Relaxed structures: SeO2

Biaxial strain was applied to SeO2 in the (010) plane. Positive strain is tensile. The atoms and the rest of the lattice relaxed, so that the only stress is the imposed one.

SeO2 (Pmc21), relaxed in rev-vdW-DF2 (VASP) (doubtful: it relaxed to a cell whose proportions differ from the given one's by over 8%):
{"group": "Pmc2_1", "cell": {"a": 5.146, "b": 4.532, "c": 7.324}, "sites": [["O", "2a", 0, 0.2669, 0.7007], ["O", "2b", 0.5, 0.3859, 0.4148], ["O", "4c", 0.2515, 0.1502, 0.0374], ["Se", "2a", 0, 0.126, 0.4913], ["Se", "2b", 0.5, 0.2572, 0.8687]]}

SeO2 (Pmc21), relaxed in LDA (Quantum ESPRESSO):
{"group": "Pmc2_1", "cell": {"a": 5.011, "b": 4.354, "c": 7.197}, "sites": [["O", "2a", 0, 0.2595, 0.707], ["O", "2b", 0.5, 0.3695, 0.4125], ["O", "4c", 0.2513, 0.1597, 0.0363], ["Se", "2a", 0, 0.1255, 0.4926], ["Se", "2b", 0.5, 0.262, 0.8656]]}

SeO2 (Pmc21), -2% biaxial strain in the (010) plane, relaxed in HSE06+D3 (VASP) (doubtful: two programs disagree under rev-vdW-DF2):
{"group": "Pmc2_1", "cell": {"a": 4.969, "b": 4.559, "c": 7.647}, "sites": [["O", "2a", 0, 0.2409, 0.6988], ["O", "2b", 0.5, 0.389, 0.4114], ["O", "4c", 0.2508, 0.1606, 0.0324], ["Se", "2a", 0, 0.1129, 0.5003], ["Se", "2b", 0.5, 0.2611, 0.8752]]}

SeO2 (Pmc21), -2% biaxial strain in the (010) plane, relaxed in rev-vdW-DF2 (VASP) (doubtful: it relaxed to a cell whose proportions differ from the given one's by over 8%):
{"group": "Pmc2_1", "cell": {"a": 5.043, "b": 4.6, "c": 7.177}, "sites": [["O", "2a", 0, 0.2761, 0.699], ["O", "2b", 0.5, 0.3908, 0.4195], ["O", "4c", 0.2518, 0.1432, 0.0392], ["Se", "2a", 0, 0.1296, 0.4868], ["Se", "2b", 0.5, 0.259, 0.8666]]}

SeO2 (Pmc21), -2% biaxial strain in the (010) plane, relaxed in r2SCAN+D3(BJ) (VASP) (doubtful: two programs disagree under rev-vdW-DF2):
{"group": "Pmc2_1", "cell": {"a": 4.983, "b": 4.547, "c": 7.229}, "sites": [["O", "2a", 0, 0.2728, 0.698], ["O", "2b", 0.5, 0.392, 0.4189], ["O", "4c", 0.251, 0.1454, 0.037], ["Se", "2a", 0, 0.1285, 0.4898], ["Se", "2b", 0.5, 0.2571, 0.8698]]}

SeO2 (Pmc21), -2% biaxial strain in the (010) plane, relaxed in LDA (Quantum ESPRESSO):
{"group": "Pmc2_1", "cell": {"a": 4.91, "b": 4.429, "c": 7.053}, "sites": [["O", "2a", 0, 0.2709, 0.705], ["O", "2b", 0.5, 0.3768, 0.4176], ["O", "4c", 0.2518, 0.1505, 0.0383], ["Se", "2a", 0, 0.1304, 0.4877], ["Se", "2b", 0.5, 0.2624, 0.8636]]}

SeO2 (Pmc21), -1% biaxial strain in the (010) plane, relaxed in HSE06+D3 (VASP) (doubtful: two programs disagree under rev-vdW-DF2):
{"group": "Pmc2_1", "cell": {"a": 5.02, "b": 4.529, "c": 7.725}, "sites": [["O", "2a", 0, 0.2356, 0.6994], ["O", "2b", 0.5, 0.387, 0.4093], ["O", "4c", 0.2506, 0.1639, 0.0316], ["Se", "2a", 0, 0.1107, 0.5023], ["Se", "2b", 0.5, 0.2602, 0.8762]]}

SeO2 (Pmc21), -1% biaxial strain in the (010) plane, relaxed in rev-vdW-DF2 (VASP) (doubtful: it relaxed to a cell whose proportions differ from the given one's by over 8%):
{"group": "Pmc2_1", "cell": {"a": 5.094, "b": 4.565, "c": 7.25}, "sites": [["O", "2a", 0, 0.2715, 0.6998], ["O", "2b", 0.5, 0.388, 0.4171], ["O", "4c", 0.2517, 0.147, 0.0384], ["Se", "2a", 0, 0.1275, 0.4891], ["Se", "2b", 0.5, 0.2583, 0.8677]]}

SeO2 (Pmc21), -1% biaxial strain in the (010) plane, relaxed in r2SCAN+D3(BJ) (VASP) (doubtful: two programs disagree under rev-vdW-DF2):
{"group": "Pmc2_1", "cell": {"a": 5.034, "b": 4.515, "c": 7.303}, "sites": [["O", "2a", 0, 0.2684, 0.6987], ["O", "2b", 0.5, 0.3899, 0.417], ["O", "4c", 0.2508, 0.1483, 0.036], ["Se", "2a", 0, 0.127, 0.4919], ["Se", "2b", 0.5, 0.2561, 0.8707]]}

SeO2 (Pmc21), -1% biaxial strain in the (010) plane, relaxed in LDA (Quantum ESPRESSO):
{"group": "Pmc2_1", "cell": {"a": 4.961, "b": 4.391, "c": 7.125}, "sites": [["O", "2a", 0, 0.2652, 0.706], ["O", "2b", 0.5, 0.3729, 0.415], ["O", "4c", 0.2516, 0.1552, 0.0373], ["Se", "2a", 0, 0.1278, 0.4902], ["Se", "2b", 0.5, 0.2623, 0.8646]]}

SeO2 (Pmc21), +1% biaxial strain in the (010) plane, relaxed in HSE06+D3 (VASP) (doubtful: two programs disagree under rev-vdW-DF2):
{"group": "Pmc2_1", "cell": {"a": 5.121, "b": 4.477, "c": 7.881}, "sites": [["O", "2a", 0, 0.2264, 0.7001], ["O", "2b", 0.5, 0.3849, 0.4061], ["O", "4c", 0.2503, 0.1686, 0.0299], ["Se", "2a", 0, 0.1075, 0.5058], ["Se", "2b", 0.5, 0.2574, 0.8784]]}

SeO2 (Pmc21), +1% biaxial strain in the (010) plane, relaxed in rev-vdW-DF2 (VASP) (doubtful: it relaxed to a cell whose proportions differ from the given one's by over 8%):
{"group": "Pmc2_1", "cell": {"a": 5.197, "b": 4.5, "c": 7.397}, "sites": [["O", "2a", 0, 0.2624, 0.7016], ["O", "2b", 0.5, 0.3841, 0.4124], ["O", "4c", 0.2513, 0.1533, 0.0366], ["Se", "2a", 0, 0.1244, 0.4935], ["Se", "2b", 0.5, 0.2558, 0.8697]]}

SeO2 (Pmc21), +1% biaxial strain in the (010) plane, relaxed in r2SCAN+D3(BJ) (VASP) (doubtful: two programs disagree under rev-vdW-DF2):
{"group": "Pmc2_1", "cell": {"a": 5.135, "b": 4.455, "c": 7.45}, "sites": [["O", "2a", 0, 0.2591, 0.7003], ["O", "2b", 0.5, 0.3864, 0.413], ["O", "4c", 0.2505, 0.154, 0.0342], ["Se", "2a", 0, 0.124, 0.496], ["Se", "2b", 0.5, 0.2537, 0.8727]]}

SeO2 (Pmc21), +1% biaxial strain in the (010) plane, relaxed in LDA (Quantum ESPRESSO):
{"group": "Pmc2_1", "cell": {"a": 5.061, "b": 4.319, "c": 7.269}, "sites": [["O", "2a", 0, 0.2538, 0.708], ["O", "2b", 0.5, 0.3662, 0.4101], ["O", "4c", 0.2511, 0.164, 0.0354], ["Se", "2a", 0, 0.1233, 0.495], ["Se", "2b", 0.5, 0.2615, 0.8666]]}

SeO2 (Pmc21), +2% biaxial strain in the (010) plane, relaxed in HSE06+D3 (VASP) (doubtful: two programs disagree under rev-vdW-DF2):
{"group": "Pmc2_1", "cell": {"a": 5.172, "b": 4.453, "c": 7.959}, "sites": [["O", "2a", 0, 0.2216, 0.7004], ["O", "2b", 0.5, 0.3844, 0.4044], ["O", "4c", 0.2501, 0.1708, 0.0292], ["Se", "2a", 0, 0.1059, 0.5076], ["Se", "2b", 0.5, 0.2557, 0.8796]]}

SeO2 (Pmc21), +2% biaxial strain in the (010) plane, relaxed in rev-vdW-DF2 (VASP) (doubtful: it relaxed to a cell whose proportions differ from the given one's by over 8%):
{"group": "Pmc2_1", "cell": {"a": 5.249, "b": 4.469, "c": 7.47}, "sites": [["O", "2a", 0, 0.2578, 0.7025], ["O", "2b", 0.5, 0.3824, 0.41], ["O", "4c", 0.2511, 0.1563, 0.0358], ["Se", "2a", 0, 0.1229, 0.4957], ["Se", "2b", 0.5, 0.2543, 0.8707]]}

SeO2 (Pmc21), +2% biaxial strain in the (010) plane, relaxed in r2SCAN+D3(BJ) (VASP) (doubtful: two programs disagree under rev-vdW-DF2):
{"group": "Pmc2_1", "cell": {"a": 5.186, "b": 4.427, "c": 7.524}, "sites": [["O", "2a", 0, 0.2546, 0.701], ["O", "2b", 0.5, 0.3853, 0.4111], ["O", "4c", 0.2504, 0.1563, 0.0333], ["Se", "2a", 0, 0.1228, 0.498], ["Se", "2b", 0.5, 0.252, 0.8737]]}

SeO2 (Pmc21), +2% biaxial strain in the (010) plane, relaxed in LDA (Quantum ESPRESSO):
{"group": "Pmc2_1", "cell": {"a": 5.111, "b": 4.287, "c": 7.341}, "sites": [["O", "2a", 0, 0.2482, 0.709], ["O", "2b", 0.5, 0.3637, 0.4078], ["O", "4c", 0.2508, 0.1678, 0.0344], ["Se", "2a", 0, 0.1214, 0.4973], ["Se", "2b", 0.5, 0.2606, 0.8675]]}

SeO2 (Pmc21), +2% biaxial strain in the (010) plane, other dimensions held, relaxed in HSE06+D3 (VASP) (doubtful: two programs disagree under rev-vdW-DF2):
{"group": "Pmc2_1", "cell": {"a": 5.172, "b": 4.502, "c": 7.959}, "sites": [["O", "2a", 0, 0.2207, 0.6992], ["O", "2b", 0.5, 0.388, 0.4058], ["O", "4c", 0.2503, 0.1695, 0.0293], ["Se", "2a", 0, 0.1038, 0.5068], ["Se", "2b", 0.5, 0.2564, 0.88]]}

SeO2 (Pmc21), +2% biaxial strain in the (010) plane, other dimensions held, relaxed in rev-vdW-DF2 (VASP) (doubtful: it relaxed to a cell whose proportions differ from the given one's by over 8%):
{"group": "Pmc2_1", "cell": {"a": 5.249, "b": 4.532, "c": 7.47}, "sites": [["O", "2a", 0, 0.257, 0.7008], ["O", "2b", 0.5, 0.3877, 0.412], ["O", "4c", 0.2514, 0.1535, 0.0358], ["Se", "2a", 0, 0.1211, 0.4947], ["Se", "2b", 0.5, 0.2547, 0.8713]]}

SeO2 (Pmc21), +2% biaxial strain in the (010) plane, other dimensions held, relaxed in r2SCAN+D3(BJ) (VASP) (doubtful: two programs disagree under rev-vdW-DF2):
{"group": "Pmc2_1", "cell": {"a": 5.186, "b": 4.484, "c": 7.524}, "sites": [["O", "2a", 0, 0.2535, 0.6996], ["O", "2b", 0.5, 0.3899, 0.4128], ["O", "4c", 0.2506, 0.1542, 0.0334], ["Se", "2a", 0, 0.1209, 0.4971], ["Se", "2b", 0.5, 0.2525, 0.8742]]}

SeO2 (Pmc21), +2% biaxial strain in the (010) plane, other dimensions held, relaxed in LDA (Quantum ESPRESSO):
{"group": "Pmc2_1", "cell": {"a": 5.111, "b": 4.354, "c": 7.341}, "sites": [["O", "2a", 0, 0.2478, 0.7072], ["O", "2b", 0.5, 0.3701, 0.4099], ["O", "4c", 0.2512, 0.1639, 0.0344], ["Se", "2a", 0, 0.1197, 0.4963], ["Se", "2b", 0.5, 0.2609, 0.8682]]}
